Relaxed structures: SnSi4Ge5

One point defect at a time was put into SnSi4Ge5: Si vacancy (site 3 of 4); Sn-on-Ge antisite (site 2 of 5); Sn-on-Ge antisite (site 5 of 5). The perfect cell has 30 atoms. Its lattice was held, and the atoms relaxed.

SnSi4Ge5 (Imm2), relaxed in r2SCAN (VASP):
{"group": "Imm2", "cell": {"a": 4.005, "b": 4.005, "c": 28.317}, "sites": [["Ge", "2a", 0, 0, 0.2959], ["Ge", "2a", 0, 0, 0.5031], ["Ge", "2a", 0, 0, 0.6999], ["Ge", "2b", 0, 0.5, 0.1494], ["Ge", "2b", 0, 0.5, 0.5536], ["Si", "2a", 0, 0, 0.1015], ["Si", "2b", 0, 0.5, 0.3438], ["Si", "2b", 0, 0.5, 0.7477], ["Si", "2b", 0, 0.5, 0.9554], ["Sn", "2a", 0, 0, 0.8996]]}

SnSi4Ge5 (Imm2), relaxed in PBEsol (GPAW):
{"group": "Imm2", "cell": {"a": 4.011, "b": 4.012, "c": 28.305}, "sites": [["Ge", "2a", 0, 0, 0.2961], ["Ge", "2a", 0, 0, 0.5029], ["Ge", "2a", 0, 0, 0.6999], ["Ge", "2b", 0, 0.5, 0.1494], ["Ge", "2b", 0, 0.5, 0.5535], ["Si", "2a", 0, 0, 0.1015], ["Si", "2b", 0, 0.5, 0.3441], ["Si", "2b", 0, 0.5, 0.7478], ["Si", "2b", 0, 0.5, 0.9552], ["Sn", "2a", 0, 0, 0.8996]]}

A neutral Si vacancy (site 3 of 4) in SnSi4Ge5 (Imm2), 30-atom cell, relaxed in r2SCAN (VASP):
29
Lattice="4.005 4.0052 0 8.01 -4.0052 0 -2.0025 -2.0026 -14.1585" pbc="T T T"
Ge 4.027 -4.04 -14.034
Ge 3.983 0.034 -14.034
Ge 0 0 -13.92
Ge 4.005 -2.003 -12.669
Ge -0.102 -2.045 -12.455
Ge 8.112 -1.961 -12.455
Si 2.011 -2.016 -11.296
Si 5.999 -1.989 -11.296
Ge 5.967 -4.073 -10.089
Ge 2.043 0.068 -10.089
Ge 6.007 0 -9.905
Ge 0 0 -8.643
Ge 3.979 0.021 -8.54
Ge 8.036 -0.021 -8.54
Si 4.005 -2.003 -7.183
Si 8.002 -2.025 -7.196
Si 4.013 2.025 -7.196
Ge 2.003 -2.002 -5.803
Ge 6.007 -2.003 -5.803
Ge 2.002 2.003 -5.809
Si 2.005 -0.003 -4.427
Si 6.007 0 -4.428
Si 10.01 0.003 -4.427
Sn 0 0 -2.815
Sn 4.005 0.002 -2.823
Sn 8.01 -0.002 -2.823
Si 4.005 -2.003 -1.223
Si 8.04 -1.995 -1.205
Si 3.975 1.995 -1.205

A neutral Si vacancy (site 3 of 4) in SnSi4Ge5 (Imm2), 30-atom cell, relaxed in PBEsol (GPAW):
29
Lattice="4.0113 4.0119 0 8.0226 -4.0119 0 -2.0056 -2.0059 -14.1523" pbc="T T T"
Ge 4.045 -4.071 -14.008
Ge 3.978 0.059 -14.008
Ge 0 0 -13.862
Ge 4.011 -2.006 -12.671
Ge -0.188 -2.05 -12.354
Ge 8.21 -1.962 -12.354
Si 2.007 -2.013 -11.29
Si 6.016 -1.999 -11.29
Ge 5.977 -4.172 -10.188
Ge 2.046 0.161 -10.188
Ge 6.017 0 -9.895
Ge 0 0 -8.689
Ge 3.956 0.031 -8.559
Ge 8.078 -0.031 -8.559
Si 4.011 -2.006 -7.206
Si 8.01 -2.04 -7.213
Si 4.024 2.04 -7.213
Ge 2.01 -2.009 -5.807
Ge 6.013 -2.003 -5.807
Ge 2.006 2.006 -5.811
Si 2.011 -0.007 -4.42
Si 6.017 0 -4.421
Si 10.023 0.007 -4.42
Sn 0 0 -2.805
Sn 4.015 -0.003 -2.811
Sn 8.019 0.003 -2.811
Si 4.011 -2.006 -1.197
Si 8.066 -1.993 -1.188
Si 3.967 1.993 -1.188

A neutral Sn-on-Ge antisite (site 2 of 5) in SnSi4Ge5 (Imm2), 30-atom cell, relaxed in r2SCAN (VASP):
30
Lattice="4.005 4.0052 0 8.01 -4.0052 0 -2.0025 -2.0026 -14.1585" pbc="T T T"
Ge 4.005 -4.005 -14.112
Ge 0.012 0.013 -14.09
Ge 3.993 -0.013 -14.09
Ge 0 -2.003 -12.696
Ge 4.019 -2.025 -12.668
Ge 7.996 -1.98 -12.668
Si 2 -2.107 -11.362
Si 10.015 -1.899 -11.362
Si 6.007 -2.003 -11.283
Ge 5.992 -3.982 -9.926
Sn 2.002 0 -9.924
Ge 6.023 -0.023 -9.926
Ge 8.01 0 -8.5
Ge 7.913 -4.007 -8.417
Ge 4.102 0.002 -8.417
Si 4.024 -2.016 -7.116
Si 7.99 -1.989 -7.116
Si 4.005 2.003 -7.091
Ge 2.014 -1.99 -5.76
Ge 1.991 1.99 -5.76
Ge 6.007 -2.003 -5.743
Si 2.002 0 -4.41
Si 6.002 0.008 -4.411
Si 10.018 -0.008 -4.411
Sn 0.007 -0.006 -2.843
Sn 3.998 0.006 -2.843
Sn 8.01 0 -2.845
Si 3.996 -1.999 -1.276
Si 8.019 -2.007 -1.276
Si 4.005 2.003 -1.274

A neutral Sn-on-Ge antisite (site 2 of 5) in SnSi4Ge5 (Imm2), 30-atom cell, relaxed in PBEsol (GPAW):
30
Lattice="4.0113 4.0119 0 8.0226 -4.0119 0 -2.0056 -2.0059 -14.1523" pbc="T T T"
Ge 4.011 -4.012 -14.111
Ge 8.034 -3.998 -14.086
Ge 4 -0.014 -14.086
Ge 0 -2.006 -12.693
Ge 4.027 -2.029 -12.666
Ge 8.007 -1.983 -12.666
Si 2.004 -2.106 -11.356
Si 10.03 -1.906 -11.356
Si 6.017 -2.006 -11.279
Ge 6.002 -3.99 -9.921
Sn 2.006 0 -9.919
Ge 6.032 -0.022 -9.921
Ge 8.023 0 -8.496
Ge 7.928 -4.013 -8.414
Ge 4.105 0.001 -8.414
Si 4.03 -2.021 -7.11
Si 8.003 -1.991 -7.11
Si 4.011 2.006 -7.085
Ge 2.017 -1.995 -5.755
Ge 1.994 1.995 -5.755
Ge 6.017 -2.006 -5.736
Si 2.006 0 -4.403
Si 6.011 0.008 -4.402
Si 10.035 -0.008 -4.402
Sn 0.008 -0.007 -2.841
Sn 4.004 0.007 -2.841
Sn 8.023 0 -2.844
Si 4.001 -2.002 -1.283
Si 8.033 -2.01 -1.283
Si 4.011 2.006 -1.28

A neutral Sn-on-Ge antisite (site 5 of 5) in SnSi4Ge5 (Imm2), 30-atom cell, relaxed in r2SCAN (VASP):
30
Lattice="4.005 4.0052 0 8.01 -4.0052 0 -2.0025 -2.0026 -14.1585" pbc="T T T"
Ge 3.979 -3.987 -14.061
Sn 0 0 -14.09
Ge 4.031 -0.018 -14.061
Ge -0.001 -2.092 -12.564
Ge 4.005 -2.003 -12.634
Ge 8.011 -1.913 -12.564
Si 2.014 -2.021 -11.255
Si 5.996 -1.984 -11.255
Si 2.002 2.003 -11.235
Ge 6.018 -3.995 -9.91
Ge 1.992 -0.01 -9.91
Ge 6.007 0 -9.891
Ge 0 0 -8.488
Ge 3.998 0.005 -8.484
Ge 8.017 -0.005 -8.484
Si 4.005 -2.003 -7.143
Si 8.016 -2.011 -7.145
Si 3.999 2.011 -7.145
Ge 1.997 -1.994 -5.792
Ge 6.013 -2.011 -5.792
Ge 2.002 2.003 -5.793
Si 6.007 0 -4.461
Si 2.018 0.013 -4.441
Si 9.997 -0.013 -4.441
Sn 0 0 -2.901
Sn 4.028 -0.024 -2.868
Sn 7.987 0.024 -2.868
Si 4.005 -2.003 -1.251
Si 7.888 -2.005 -1.344
Si 4.126 2.005 -1.344

A neutral Sn-on-Ge antisite (site 5 of 5) in SnSi4Ge5 (Imm2), 30-atom cell, relaxed in PBEsol (GPAW):
30
Lattice="4.0113 4.0119 0 8.0226 -4.0119 0 -2.0056 -2.0059 -14.1523" pbc="T T T"
Ge 3.987 -3.996 -14.059
Sn 0 0 -14.086
Ge 4.035 -0.016 -14.059
Ge -0.001 -2.092 -12.564
Ge 4.011 -2.006 -12.634
Ge 8.024 -1.92 -12.564
Si 2.018 -2.023 -11.252
Si 6.004 -1.989 -11.252
Si 2.006 2.006 -11.231
Ge 6.027 -4.002 -9.905
Ge 1.996 -0.01 -9.905
Ge 6.017 0 -9.887
Ge 0 0 -8.484
Ge 4.004 0.006 -8.48
Ge 8.03 -0.006 -8.48
Si 4.011 -2.006 -7.137
Si 8.029 -2.014 -7.138
Si 4.005 2.014 -7.138
Ge 2 -1.997 -5.785
Ge 6.023 -2.015 -5.785
Ge 2.006 2.006 -5.785
Si 6.017 0 -4.452
Si 2.022 0.012 -4.431
Si 10.012 -0.012 -4.431
Sn 0 0 -2.9
Sn 4.034 -0.024 -2.866
Sn 8 0.024 -2.866
Si 4.011 -2.006 -1.258
Si 7.907 -2.008 -1.349
Si 4.127 2.008 -1.349
